Relaxed structures: CdZnO2

In CdZnO2, every Cd atom was replaced by Mg, Cu or Hg. Each began in the structure of CdZnO2, and the atoms and the lattice relaxed within its symmetry.

CuZnO2 (I41/amd), spin-polarized, unstable to distortion according to a learned potential, relaxed in PBEsol (VASP) (doubtful):
{"group": "I4_1/amd", "origin": 2, "cell": {"a": 4.218, "c": 8.519}, "sites": [["Cu", "4b", 0, 0.25, 0.375], ["O", "8e", 0, 0.25, 0.1259], ["Zn", "4a", 0, 0.25, 0.875]]}

HgZnO2 (I41/amd), unstable to distortion according to a learned potential, relaxed in r2SCAN (VASP):
{"group": "I4_1/amd", "origin": 2, "cell": {"a": 4.583, "c": 9.359}, "sites": [["Hg", "4b", 0, 0.25, 0.375], ["O", "8e", 0, 0.25, 0.0916], ["Zn", "4a", 0, 0.25, 0.875]]}

HgZnO2 (I41/amd), unstable to distortion according to a learned potential, relaxed in PBEsol (VASP):
{"group": "I4_1/amd", "origin": 2, "cell": {"a": 4.559, "c": 9.358}, "sites": [["Hg", "4b", 0, 0.25, 0.375], ["O", "8e", 0, 0.25, 0.0919], ["Zn", "4a", 0, 0.25, 0.875]]}

MgZnO2 (I41/amd), held on the lattice of CdZnO2, relaxed in r2SCAN (VASP):
{"group": "I4_1/amd", "origin": 2, "cell": {"a": 4.58, "c": 8.828}, "sites": [["Mg", "4b", 0, 0.25, 0.375], ["O", "8e", 0, 0.25, 0.1266], ["Zn", "4a", 0, 0.25, 0.875]]}

MgZnO2 (I41/amd), held on the lattice of CdZnO2, relaxed in PBEsol (VASP):
{"group": "I4_1/amd", "origin": 2, "cell": {"a": 4.56, "c": 8.836}, "sites": [["Mg", "4b", 0, 0.25, 0.375], ["O", "8e", 0, 0.25, 0.1258], ["Zn", "4a", 0, 0.25, 0.875]]}
